Relaxed structures: V9ZnSi17

A second Zn atom was put on Si sites at different distances from the first, in Zn-doped VSi2. All runs used one cell of 27 atoms, in which the atoms and the lattice relaxed.

V9ZnSi17 (C2), relaxed in r2SCAN:
{"group": "C2", "cell": {"a": 13.462, "b": 7.867, "c": 7.806, "beta": 124.66}, "sites": [["Si", "2a", 0, 0.8417, 0], ["Si", "4c", 0.0258, 0.5813, 0.7174], ["Si", "4c", 0.0288, 0.9203, 0.7264], ["Si", "4c", 0.1378, 0.4194, 0.6065], ["Si", "4c", 0.1426, 0.0789, 0.6169], ["Si", "4c", 0.163, 0.3343, 0.3271], ["Si", "4c", 0.1665, 0.6627, 0.3341], ["Si", "4c", 0.1914, 0.0805, 0.0511], ["Si", "4c", 0.1942, 0.4162, 0.0555], ["V", "2a", 0, 0.5098, 0], ["V", "4c", 0.0284, 0.2499, 0.7123], ["V", "4c", 0.1394, 0.7501, 0.6125], ["V", "4c", 0.1697, 0.997, 0.3395], ["V", "4c", 0.1935, 0.7486, 0.0549], ["Zn", "2a", 0, 0.1703, 0]]}

V9ZnSi17 (C2), relaxed in PBEsol:
{"group": "C2", "cell": {"a": 13.446, "b": 7.852, "c": 7.796, "beta": 124.72}, "sites": [["Si", "2a", 0, 0.8414, 0], ["Si", "4c", 0.0262, 0.5816, 0.7181], ["Si", "4c", 0.0286, 0.9198, 0.7257], ["Si", "4c", 0.138, 0.4189, 0.6069], ["Si", "4c", 0.1422, 0.0794, 0.6161], ["Si", "4c", 0.1629, 0.3336, 0.3268], ["Si", "4c", 0.1665, 0.6631, 0.334], ["Si", "4c", 0.1913, 0.0811, 0.0516], ["Si", "4c", 0.1941, 0.4164, 0.0551], ["V", "2a", 0, 0.5094, 0], ["V", "4c", 0.0285, 0.2499, 0.713], ["V", "4c", 0.1394, 0.7501, 0.6123], ["V", "4c", 0.1696, 0.9969, 0.3394], ["V", "4c", 0.1937, 0.7487, 0.0551], ["Zn", "2a", 0, 0.1703, 0]]}

V9Zn2Si16 (P1), close pair, relaxed in r2SCAN:
27
Lattice="2.2737 -3.9396 -6.3491 -4.5675 0.0086 -6.3618 2.2689 3.9484 -6.3564" pbc="T T T"
Si -1.166 -0.697 -14.842
Si 1.066 0.638 -14.813
V -1.169 1.925 -14.817
Si -0.071 -1.337 -12.715
V 2.223 -0.03 -12.715
Si -0.016 1.273 -12.696
Si -2.269 2.722 -12.746
Si 1.085 -0.621 -10.62
Si 3.439 0.646 -10.597
Si -1.164 0.663 -10.576
V 1.117 1.994 -10.59
Si -1.194 3.328 -10.6
V -1.108 -1.963 -10.515
V 1.026 -1.933 -8.546
Si 1.099 0.645 -8.484
Zn -3.412 0.673 -8.476
V -1.1 2.017 -8.475
Si 1.175 3.34 -8.463
Si -1.167 -0.609 -8.442
Zn 2.267 -2.596 -6.361
Si 0.039 -1.299 -6.357
V 2.274 0.078 -6.364
Si -0.015 1.275 -6.371
V -2.216 -0.053 -6.284
V 1.13 1.997 -4.319
Si 1.142 -0.661 -4.231
Si -1.076 0.644 -4.222

V9Zn2Si16 (P1), close pair, relaxed in PBEsol:
27
Lattice="2.2664 -3.9301 -6.3392 -4.5585 0.0088 -6.3541 2.2623 3.9406 -6.3473" pbc="T T T"
Si -1.169 -0.693 -14.822
Si 1.067 0.642 -14.793
V -1.168 1.924 -14.799
Si -0.074 -1.335 -12.698
V 2.215 -0.027 -12.697
Si -0.02 1.278 -12.68
Si -2.268 2.712 -12.727
Si 1.084 -0.624 -10.603
Si 3.426 0.65 -10.586
Si -1.165 0.665 -10.562
V 1.113 1.989 -10.574
Si -1.187 3.318 -10.585
V -1.113 -1.958 -10.506
V 1.028 -1.928 -8.529
Si 1.1 0.646 -8.471
Zn -3.405 0.674 -8.462
V -1.101 2.012 -8.464
Si 1.168 3.332 -8.452
Si -1.17 -0.611 -8.433
Zn 2.261 -2.59 -6.354
V 2.266 0.075 -6.353
Si -0.016 1.279 -6.362
Si 0.037 -1.302 -6.346
V -2.215 -0.05 -6.279
V 1.125 1.993 -4.309
Si 1.14 -0.655 -4.221
Si -1.085 0.646 -4.218

V9Zn2Si16 (C2), middle pair, relaxed in r2SCAN:
{"group": "C2", "cell": {"a": 13.512, "b": 7.902, "c": 7.807, "beta": 124.59}, "sites": [["Si", "2b", 0, 0.2735, 0.5], ["Si", "2b", 0, 0.9519, 0.5], ["Si", "4c", 0.0254, 0.6982, 0.2166], ["Si", "4c", 0.1359, 0.5277, 0.109], ["Si", "4c", 0.1394, 0.1886, 0.111], ["Si", "4c", 0.1646, 0.4535, 0.8326], ["Si", "4c", 0.1666, 0.7799, 0.8312], ["Si", "4c", 0.1874, 0.1883, 0.5392], ["Si", "4c", 0.1965, 0.5287, 0.5592], ["V", "2b", 0, 0.6147, 0.5], ["V", "4c", 0.0266, 0.3654, 0.2201], ["V", "4c", 0.1512, 0.8496, 0.1231], ["V", "4c", 0.1732, 0.1202, 0.8329], ["V", "4c", 0.1958, 0.8568, 0.5566], ["Zn", "4c", 0.0228, 0.0231, 0.211]]}

V9Zn2Si16 (C2), middle pair, relaxed in PBEsol:
{"group": "C2", "cell": {"a": 13.495, "b": 7.882, "c": 7.792, "beta": 124.63}, "sites": [["Si", "2a", 0, 0.052, 0], ["Si", "2a", 0, 0.7287, 0], ["Si", "4c", 0.0257, 0.477, 0.7175], ["Si", "4c", 0.1362, 0.3058, 0.6095], ["Si", "4c", 0.1384, 0.9662, 0.6099], ["Si", "4c", 0.1648, 0.2298, 0.3328], ["Si", "4c", 0.167, 0.5574, 0.3319], ["Si", "4c", 0.1881, 0.9666, 0.0406], ["Si", "4c", 0.1962, 0.3063, 0.0588], ["V", "2a", 0, 0.3916, 0], ["V", "4c", 0.0269, 0.1434, 0.7206], ["V", "4c", 0.1502, 0.6285, 0.6221], ["V", "4c", 0.1726, 0.8965, 0.3328], ["V", "4c", 0.1962, 0.635, 0.0574], ["Zn", "4c", 0.0232, 0.8011, 0.7122]]}

V9Zn2Si16 (P1), far pair, relaxed in r2SCAN:
27
Lattice="2.2721 -3.9457 -6.3548 -4.5631 0.0011 -6.3624 2.2712 3.9464 -6.3555" pbc="T T T"
Si -1.198 -0.638 -14.814
Si 1.081 0.617 -14.825
V -1.094 2.004 -14.824
Zn -2.291 -2.62 -12.705
Si -0.058 -1.307 -12.696
V 2.221 -0.027 -12.716
Si -0.013 1.267 -12.715
V -2.272 0.054 -12.643
V 1.119 2.007 -10.667
Si 1.107 -0.637 -10.595
Si -1.101 0.66 -10.56
Si 3.405 0.651 -10.582
Si -1.196 3.325 -10.621
V -1.125 -1.966 -10.521
V 1.092 -2.033 -8.546
Si -1.1 -0.627 -8.461
Si -3.471 0.646 -8.472
Zn 1.153 0.676 -8.483
V -1.201 2.005 -8.478
Si 1.152 3.272 -8.484
Si 0.065 -1.302 -6.396
V -2.24 -0.044 -6.364
Si -0.007 1.282 -6.38
Si 2.264 2.661 -6.373
Si -1.103 0.628 -4.265
Si 1.124 -0.657 -4.233
V 1.14 1.967 -4.245

V9Zn2Si16 (P1), far pair, relaxed in PBEsol:
27
Lattice="2.2659 -3.9362 -6.3444 -4.5541 0.0017 -6.3536 2.2652 3.9383 -6.346" pbc="T T T"
Si -1.202 -0.633 -14.795
Si 1.082 0.621 -14.802
V -1.096 2 -14.803
Zn -2.288 -2.611 -12.687
Si -0.062 -1.309 -12.678
V 2.215 -0.026 -12.696
Si -0.016 1.271 -12.696
V -2.27 0.052 -12.628
Si 1.105 -0.636 -10.576
Si 3.397 0.655 -10.571
V 1.115 2.002 -10.648
Si -1.188 3.315 -10.603
V -1.125 -1.961 -10.508
Si -1.108 0.662 -10.546
V 1.091 -2.026 -8.53
Si -3.463 0.648 -8.456
Zn 1.15 0.675 -8.47
V -1.198 2 -8.465
Si 1.143 3.261 -8.471
Si -1.1 -0.627 -8.449
Si 0.063 -1.307 -6.383
V -2.238 -0.041 -6.356
Si -0.006 1.282 -6.372
Si 2.259 2.656 -6.362
Si -1.107 0.63 -4.259
Si 1.124 -0.654 -4.225
V 1.135 1.964 -4.238
